Triclinic C7H7IN2O from first principles

C7H7IN2O was built from C7H7BrN2O (P-1) by replacing Br by I.

Our DFT code relaxed the cell in r2SCAN+D3(BJ), with our DFT code's soft PAW datasets, plane waves to 500 eV, Gaussian smearing of 0.02 eV. That geometry also served for the hybrid HSE06+D3(BJ) (VASP).

Computing times, on virtual CPUs of a shared AMD EPYC server
Method | k-points | One run
r2SCAN+D3(BJ) (our DFT code) | 3×3×3 | 70 s on 1 CPU
r2SCAN+D3(BJ) (VASP) | 3×3×3 | not given
RS-DDH (VASP) | 2×2×2 | not given
HSE06+D3(BJ) (VASP) | 3×3×3 | not given
One run is the wall time to compute the 36-atom cell from scratch, at fixed geometry with those k-points, plus any analysis of its bands, orbitals and charges, which differs between methods. One run of RS-DDH (VASP) leaves out the run for its permittivity. Semilocal runs correct the energies, forces and stresses of HSE06+D3(BJ) (VASP) for a coarse k-mesh, and a single run's time leaves them out.

Spin-orbit coupling is left out of the properties listed below, though the crystal holds I. The formation energy's elemental references include diamond-cubic C and the I2 molecule. The HSE06+D3(BJ) k-mesh is coarse, which can put its gap about 0.05 eV off.

Property | r2SCAN+D3(BJ) | HSE06+D3(BJ)
Band gap (eV) | 2.21 | 2.94
Formation energy (eV/atom) | −0.234 | n/a
Volume per atom (Å³) | 11.47 | n/a
Bulk modulus (GPa) | 11 | n/a

In r2SCAN+D3(BJ) the gap is direct; the valence edge is mainly I p. The hybrid RS-DDH in the program VASP disagrees on the band gap, giving 4.11 eV. The machine-learned potential MACE-MPA-0+D3(BJ) has no result, as it relaxes the crystal to another structure.

At 0 K, rVV10 in our DFT code finds no imaginary vibration at the zone centre.

The crystal is triclinic, P-1 (No. 2), with a = 7.617 Å, b = 7.961 Å, c = 8.357 Å, α = 67.1°, β = 64.1°, γ = 71.5°. Its sites are H 2i (0.126, 0.268, 0.123), 2i (0.149, 0.259, 0.415), 2i (0.713, 0.037, 0.391), 2i (0.607, 0.323, 0.492), 2i (0.302, 0.558, 0.279), 2i (0.546, 0.612, 0.163), 2i (0.226, 0.052, 0.902); C 2i (0.253, 0.979, 0.160), 2i (0.186, 0.142, 0.209), 2i (0.199, 0.135, 0.372), 2i (0.725, 0.030, 0.518), 2i (0.663, 0.189, 0.571), 2i (0.388, 0.668, 0.188), 2i (0.347, 0.764, 0.008); N 2i (0.323, 0.819, 0.271), 2i (0.266, 0.946, 0.007); O 2i (0.620, 0.301, 0.114); I 2i (0.138, 0.374, 0.715).